Tetragonal LiAg5Sb2O8 from first principles

LiAg5Sb2O8 was derived from Ag3AsO4 (P-43n) by replacing As by Sb, then replacing 16.7% of the Ag by Li in an ordered pattern.

Our DFT code relaxed the cell in PBEsol, with our DFT code's soft PAW datasets, plane waves to 420 eV, Gaussian smearing of 0.1 eV. A copy was also relaxed with the machine-learned potential MACE-MPA-0, r2SCAN (our DFT code) and the hybrid HSE06 (our DFT code).

Computing times, on virtual CPUs of a shared AMD EPYC server
Method | k-points | One run
PBEsol (our DFT code) | 5×5×5 | 51 s on 1 CPU
r2SCAN (our DFT code) | 5×5×5 | 57 s on 1 CPU
HSE06 (our DFT code) | 5×5×5 | 51 s on 8 CPUs
HSE06 (VASP) | 6×6×6 | not given
MACE-MPA-0 | n/a | under 1 s on 1 CPU
One run is the wall time to compute the 16-atom cell from scratch, at fixed geometry with those k-points, plus any analysis of its bands, orbitals and charges, which differs between methods. HSE06 (VASP) takes its exact exchange from every second k-point along each axis.

The density of states is a broadened average over interpolated bands, and can be 20% or more from the value at the Fermi level itself.

The crystal is tetragonal, P-4 (No. 81), with a = 5.923 Å, c = 6.578 Å. Its sites are O 4h (0.215, 0.666, 0.080), 4h (0.177, 0.305, 0.407); Sb 2g (0, 1/2, 0.237); Li 1c (1/2, 1/2, 0); Ag 4h (0.752, 0.012, 0.246), 1d (1/2, 1/2, 1/2).

At 0 K, PBEsol finds a vibration that is very soft or unstable, though r2SCAN finds no imaginary vibration at the zone centre.

Property | Method and value
Formation energy (eV/atom) | PBEsol gives −0.709, MACE-MPA-0 gives −0.884, r2SCAN gives −0.835, HSE06 gives −0.727
Volume per atom (Å³) | PBEsol gives 14.42, MACE-MPA-0 gives 15.56, r2SCAN gives 14.74, HSE06 gives 15.17
Bulk modulus (GPa) | r2SCAN gives 69
Density of states within 0.4 eV of E_F (states/eV per atom) | PBEsol gives 0.32
Shear modulus (GPa) | r2SCAN gives 13
Debye temperature from elasticity (K) | r2SCAN gives 194

It has no band gap in PBEsol, and the states at the Fermi level are mainly Ag d and O p.